Relaxed structures: HfPd2Cu

In HfPd2Cu, every Hf atom was replaced by Sc, Ti or Ta. Each began in the structure of HfPd2Cu, and the atoms and the lattice relaxed within its symmetry.

HfPd2Cu (I4/mmm), relaxed in vdW-DF3-opt2 (Quantum ESPRESSO):
{"group": "I4/mmm", "cell": {"a": 3.953, "c": 7.769}, "sites": [["Cu", "2b", 0, 0, 0.5], ["Hf", "2a", 0, 0, 0], ["Pd", "4d", 0, 0.5, 0.25]]}

HfPd2Cu (I4/mmm), relaxed in rev-vdW-DF2 (VASP):
{"group": "I4/mmm", "cell": {"a": 3.963, "c": 7.779}, "sites": [["Cu", "2b", 0, 0, 0.5], ["Hf", "2a", 0, 0, 0], ["Pd", "4d", 0, 0.5, 0.25]]}

HfPd2Cu (I4/mmm), relaxed in r2SCAN+SOC (our DFT code):
{"group": "I4/mmm", "cell": {"a": 3.961, "c": 7.771}, "sites": [["Cu", "2b", 0, 0, 0.5], ["Hf", "2a", 0, 0, 0], ["Pd", "4d", 0, 0.5, 0.25]]}

HfPd2Cu (I4/mmm), relaxed in HSE06 (our DFT code):
{"group": "I4/mmm", "cell": {"a": 3.974, "c": 7.791}, "sites": [["Cu", "2b", 0, 0, 0.5], ["Hf", "2a", 0, 0, 0], ["Pd", "4d", 0, 0.5, 0.25]]}

HfPd2Cu (I4/mmm), relaxed in HISS+SOC (our DFT code):
{"group": "I4/mmm", "cell": {"a": 3.972, "c": 7.755}, "sites": [["Cu", "2b", 0, 0, 0.5], ["Hf", "2a", 0, 0, 0], ["Pd", "4d", 0, 0.5, 0.25]]}

HfPd2Cu (I4/mmm), relaxed in optB88-vdW (SIESTA):
{"group": "I4/mmm", "cell": {"a": 3.992, "c": 7.827}, "sites": [["Cu", "2b", 0, 0, 0.5], ["Hf", "2a", 0, 0, 0], ["Pd", "4d", 0, 0.5, 0.25]]}

ScPd2Cu (I4/mmm), relaxed in vdW-DF3-opt2 (Quantum ESPRESSO):
{"group": "I4/mmm", "cell": {"a": 4.049, "c": 7.363}, "sites": [["Cu", "2b", 0, 0, 0.5], ["Pd", "4d", 0, 0.5, 0.25], ["Sc", "2a", 0, 0, 0]]}

ScPd2Cu (I4/mmm), relaxed in rev-vdW-DF2 (VASP):
{"group": "I4/mmm", "cell": {"a": 4.06, "c": 7.38}, "sites": [["Cu", "2b", 0, 0, 0.5], ["Pd", "4d", 0, 0.5, 0.25], ["Sc", "2a", 0, 0, 0]]}

ScPd2Cu (I4/mmm), relaxed in HSE06 (our DFT code):
{"group": "I4/mmm", "cell": {"a": 4.094, "c": 7.326}, "sites": [["Cu", "2b", 0, 0, 0.5], ["Pd", "4d", 0, 0.5, 0.25], ["Sc", "2a", 0, 0, 0]]}

ScPd2Cu (I4/mmm), relaxed in HISS+SOC (our DFT code):
{"group": "I4/mmm", "cell": {"a": 4.104, "c": 7.282}, "sites": [["Cu", "2b", 0, 0, 0.5], ["Pd", "4d", 0, 0.5, 0.25], ["Sc", "2a", 0, 0, 0]]}

ScPd2Cu (I4/mmm), relaxed in optB88-vdW (SIESTA):
{"group": "I4/mmm", "cell": {"a": 4.104, "c": 7.34}, "sites": [["Cu", "2b", 0, 0, 0.5], ["Pd", "4d", 0, 0.5, 0.25], ["Sc", "2a", 0, 0, 0]]}

TiPd2Cu (I4/mmm), relaxed in PBEsol (our DFT code):
{"group": "I4/mmm", "cell": {"a": 3.865, "c": 7.396}, "sites": [["Cu", "2b", 0, 0, 0.5], ["Pd", "4d", 0, 0.5, 0.25], ["Ti", "2a", 0, 0, 0]]}

TiPd2Cu (I4/mmm), relaxed in vdW-DF3-opt2 (Quantum ESPRESSO):
{"group": "I4/mmm", "cell": {"a": 3.891, "c": 7.428}, "sites": [["Cu", "2b", 0, 0, 0.5], ["Pd", "4d", 0, 0.5, 0.25], ["Ti", "2a", 0, 0, 0]]}

TiPd2Cu (I4/mmm), relaxed in rev-vdW-DF2 (VASP):
{"group": "I4/mmm", "cell": {"a": 3.898, "c": 7.439}, "sites": [["Cu", "2b", 0, 0, 0.5], ["Pd", "4d", 0, 0.5, 0.25], ["Ti", "2a", 0, 0, 0]]}

TiPd2Cu (I4/mmm), relaxed in r2SCAN+SOC (our DFT code):
{"group": "I4/mmm", "cell": {"a": 3.894, "c": 7.418}, "sites": [["Cu", "2b", 0, 0, 0.5], ["Pd", "4d", 0, 0.5, 0.25], ["Ti", "2a", 0, 0, 0]]}

TiPd2Cu (I4/mmm), relaxed in HSE06 (our DFT code):
{"group": "I4/mmm", "cell": {"a": 3.903, "c": 7.401}, "sites": [["Cu", "2b", 0, 0, 0.5], ["Pd", "4d", 0, 0.5, 0.25], ["Ti", "2a", 0, 0, 0]]}

TiPd2Cu (I4/mmm), relaxed in HISS+SOC (our DFT code):
{"group": "I4/mmm", "cell": {"a": 3.903, "c": 7.357}, "sites": [["Cu", "2b", 0, 0, 0.5], ["Pd", "4d", 0, 0.5, 0.25], ["Ti", "2a", 0, 0, 0]]}

TiPd2Cu (I4/mmm), relaxed in optB88-vdW (SIESTA):
{"group": "I4/mmm", "cell": {"a": 3.933, "c": 7.443}, "sites": [["Cu", "2b", 0, 0, 0.5], ["Pd", "4d", 0, 0.5, 0.25], ["Ti", "2a", 0, 0, 0]]}

TaPd2Cu (I4/mmm), relaxed in vdW-DF3-opt2 (Quantum ESPRESSO):
{"group": "I4/mmm", "cell": {"a": 3.865, "c": 7.78}, "sites": [["Cu", "2b", 0, 0, 0.5], ["Pd", "4d", 0, 0.5, 0.25], ["Ta", "2a", 0, 0, 0]]}

TaPd2Cu (I4/mmm), relaxed in rev-vdW-DF2 (VASP):
{"group": "I4/mmm", "cell": {"a": 3.872, "c": 7.788}, "sites": [["Cu", "2b", 0, 0, 0.5], ["Pd", "4d", 0, 0.5, 0.25], ["Ta", "2a", 0, 0, 0]]}

TaPd2Cu (I4/mmm), relaxed in HISS+SOC (our DFT code):
{"group": "I4/mmm", "cell": {"a": 3.88, "c": 7.676}, "sites": [["Cu", "2b", 0, 0, 0.5], ["Pd", "4d", 0, 0.5, 0.25], ["Ta", "2a", 0, 0, 0]]}

TaPd2Cu (I4/mmm), relaxed in optB88-vdW (SIESTA):
{"group": "I4/mmm", "cell": {"a": 3.897, "c": 7.826}, "sites": [["Cu", "2b", 0, 0, 0.5], ["Pd", "4d", 0, 0.5, 0.25], ["Ta", "2a", 0, 0, 0]]}

TiPd2Cu (I4/mmm), held on the lattice of HfPd2Cu, relaxed in r2SCAN (our DFT code):
{"group": "I4/mmm", "cell": {"a": 3.962, "c": 7.776}, "sites": [["Cu", "2b", 0, 0, 0.5], ["Pd", "4d", 0, 0.5, 0.25], ["Ti", "2a", 0, 0, 0]]}

TiPd2Cu (I4/mmm), held on the lattice of HfPd2Cu, relaxed in PBEsol (our DFT code):
{"group": "I4/mmm", "cell": {"a": 3.934, "c": 7.747}, "sites": [["Cu", "2b", 0, 0, 0.5], ["Pd", "4d", 0, 0.5, 0.25], ["Ti", "2a", 0, 0, 0]]}

TiPd2Cu (I4/mmm), held on the lattice of HfPd2Cu, relaxed in vdW-DF3-opt2 (Quantum ESPRESSO):
{"group": "I4/mmm", "cell": {"a": 3.953, "c": 7.769}, "sites": [["Cu", "2b", 0, 0, 0.5], ["Pd", "4d", 0, 0.5, 0.25], ["Ti", "2a", 0, 0, 0]]}

TiPd2Cu (I4/mmm), held on the lattice of HfPd2Cu, relaxed in rev-vdW-DF2 (VASP):
{"group": "I4/mmm", "cell": {"a": 3.963, "c": 7.779}, "sites": [["Cu", "2b", 0, 0, 0.5], ["Pd", "4d", 0, 0.5, 0.25], ["Ti", "2a", 0, 0, 0]]}

TiPd2Cu (I4/mmm), held on the lattice of HfPd2Cu, relaxed in r2SCAN+SOC (our DFT code):
{"group": "I4/mmm", "cell": {"a": 3.961, "c": 7.771}, "sites": [["Cu", "2b", 0, 0, 0.5], ["Pd", "4d", 0, 0.5, 0.25], ["Ti", "2a", 0, 0, 0]]}

TiPd2Cu (I4/mmm), held on the lattice of HfPd2Cu, relaxed in HSE06 (our DFT code):
{"group": "I4/mmm", "cell": {"a": 3.974, "c": 7.791}, "sites": [["Cu", "2b", 0, 0, 0.5], ["Pd", "4d", 0, 0.5, 0.25], ["Ti", "2a", 0, 0, 0]]}

TiPd2Cu (I4/mmm), held on the lattice of HfPd2Cu, relaxed in HISS+SOC (our DFT code):
{"group": "I4/mmm", "cell": {"a": 3.972, "c": 7.755}, "sites": [["Cu", "2b", 0, 0, 0.5], ["Pd", "4d", 0, 0.5, 0.25], ["Ti", "2a", 0, 0, 0]]}

TiPd2Cu (I4/mmm), held on the lattice of HfPd2Cu, relaxed in optB88-vdW (SIESTA):
{"group": "I4/mmm", "cell": {"a": 3.992, "c": 7.826}, "sites": [["Cu", "2b", 0, 0, 0.5], ["Pd", "4d", 0, 0.5, 0.25], ["Ti", "2a", 0, 0, 0]]}
